Relaxed structures: AuInO3

Biaxial strain was applied to AuInO3 in the (010) plane. Positive strain is tensile. Indices refer to the conventional cell of the ordered crystal (C2/c). The atoms and the rest of the lattice relaxed, so that the only stress is the imposed one.

AuInO3 (C2/c), -1% biaxial strain in the (010) plane, relaxed in PBE (VASP) (doubtful):
{"group": "C2/c", "cell": {"a": 4.063, "b": 10.97, "c": 6.613, "beta": 107.52}, "sites": [["Au", "4b", 0, 0.5, 0], ["In", "4e", 0, 0.2195, 0.25], ["O", "4e", 0, 0.3928, 0.75], ["O", "8f", 0.1996, 0.1335, 0.5577]]}

AuInO3 (C2/c), -2% biaxial strain in the (010) plane, relaxed in PBE (VASP) (doubtful):
{"group": "C2/c", "cell": {"a": 4.022, "b": 11.02, "c": 6.546, "beta": 107.52}, "sites": [["Au", "4b", 0, 0.5, 0], ["In", "4e", 0, 0.22, 0.25], ["O", "4e", 0, 0.3921, 0.75], ["O", "8f", 0.1976, 0.1333, 0.5591]]}

AuInO3 (C2/c), -3% biaxial strain in the (010) plane, relaxed in PBE (VASP) (doubtful):
{"group": "C2/c", "cell": {"a": 3.981, "b": 11.073, "c": 6.479, "beta": 107.52}, "sites": [["Au", "4b", 0, 0.5, 0], ["In", "4e", 0, 0.2204, 0.25], ["O", "4e", 0, 0.3914, 0.75], ["O", "8f", 0.1956, 0.1331, 0.5605]]}

AuInO3 (C2/c), -3% biaxial strain in the (010) plane, other dimensions held, relaxed in PBE (VASP) (doubtful):
{"group": "C2/c", "cell": {"a": 3.981, "b": 10.923, "c": 6.479, "beta": 107.52}, "sites": [["Au", "4b", 0, 0.5, 0], ["In", "4e", 0, 0.2209, 0.25], ["O", "4e", 0, 0.39, 0.75], ["O", "8f", 0.19, 0.1323, 0.561]]}
